Computed properties of LaAlTa2O8 (P2/m)

This crystal was modelled from ScAlTa2O8 (P2/m; itself made from AlTaO4 by substitution) by replacing Sc by La.

r2SCAN: meta-GGA DFT (our DFT code), gave the structure
HSE06: hybrid DFT (VASP), at the r2SCAN geometry
PBEsol: plane-wave DFT (our DFT code), relaxed for itself

Computing times, on virtual CPUs of a shared AMD EPYC server
Method | k-points | One run
r2SCAN (our DFT code) | 5×8×3 | 51 s on 1 CPU
PBEsol (our DFT code) | 5×8×3 | 28 s on 1 CPU
r2SCAN+rVV10 (our DFT code) | 5×8×3 | 25 s on 1 CPU
TASK (GPAW) | 5×8×3 | not given
HSE06 (VASP) | 3×4×2 | not given
RS-DDH (VASP) | 3×4×2 | not given
One run is the wall time to compute the 12-atom cell from scratch, at fixed geometry with those k-points, plus any analysis of its bands, orbitals and charges, which differs between methods. One run of RS-DDH (VASP) leaves out the run for its permittivity.

A machine-learned potential finds that this structure, once disturbed, distorts and gains at least 57 meV per atom.

The crystal is monoclinic (P2/m). Its primitive cell in POSCAR format:
LaAlTa2O8
1.0
4.6991 0 0.0245
0 3.142 0
-0.1098 0 9.9933
O Al La Ta
8 1 1 2
Direct
0.7569 0 0.1246
0.8056 0.5 0.801
0.1944 0.5 0.199
0.2431 0 0.8754
0.6916 0 0.5846
0.7896 0.5 0.3683
0.2104 0.5 0.6317
0.3084 0 0.4154
0.5 0.5 0.5
0.5 0.5 0
0.9991 0 0.7168
0.0009 0 0.2832

La has 6 O at 2.34 to 2.46 Å; Ta has 6 O at 1.95 to 2.05 Å; Al has 6 O at 1.90 to 2.00 Å.

At 0 K, PBEsol finds a vibration that is very soft or unstable, though PBEsol in the program VASP finds no imaginary vibration at the zone centre.

Property | Method and value
Band gap (eV) | r2SCAN gives 2.94, HSE06 gives 3.95, PBEsol gives 2.44
Formation energy (eV/atom) | r2SCAN gives −3.159, PBEsol gives −2.958
Volume per atom (Å³) | r2SCAN gives 12.30, PBEsol gives 12.22
Bulk modulus (GPa) | PBEsol gives 178
Harmonic-mean hole mass (m_e) | r2SCAN gives 2.25, PBEsol gives 2.29
Long-wavelength refractive index | PBEsol gives 2.23

In r2SCAN the gap is nearly direct; the valence edge is mainly O p; the conduction edge is mainly Ta d.